Relaxed structures: Ge2SeTe

The amount of Sb in Ge2SeTe was varied, by putting it in place of one Te atom in cells of 36 and 16 atoms. In each cell the atoms and the lattice relaxed.

Sb substituting for Te in Ge2SeTe (Cm), 11.1% Sb, relaxed in PBEsol (GPAW) (doubtful: the k-mesh, or the interpolation on it, may be too coarse):
36
Lattice="-1.3967 -6.021 -6.5641 1.3967 -6.021 6.5641 -9.3568 0 6.7181" pbc="T T T"
Ge -2.481 -8.015 -3.163
Ge -2.481 -4.026 -3.163
Ge -6.064 -6.021 -3.089
Se -1.489 -6.021 -1.699
Ge -3.623 -6.021 -0.059
Ge -7.099 -7.988 0.032
Ge -7.099 -4.054 0.032
Te -2.527 -8.026 1.62
Te -2.527 -4.016 1.62
Sb -6.091 -6.021 1.694
Ge -4.682 -7.973 3.402
Ge -1.091 -6.021 3.406
Ge -4.682 -4.069 3.402
Ge -8.266 -10.035 3.52
Ge -8.189 -6.021 3.503
Ge -8.266 -2.007 3.52
Se -3.665 -10.035 4.931
Se -0.084 -8.028 4.869
Se -3.662 -6.021 4.927
Se -0.084 -4.014 4.869
Se -3.665 -2.006 4.931
Se -7.262 -8.02 4.974
Se -7.262 -4.022 4.974
Ge -2.18 -8.039 6.497
Ge -5.765 -6.021 6.548
Ge -2.18 -4.003 6.497
Ge -9.351 -8.03 6.606
Ge -9.351 -4.012 6.606
Te -4.723 -8.021 8.246
Te -1.149 -6.021 8.19
Te -4.723 -4.021 8.246
Te -8.31 -10.035 8.285
Te -8.306 -6.021 8.29
Te -8.31 -2.007 8.285
Se -5.868 -6.021 11.543
Ge -7.962 -6.021 13.171
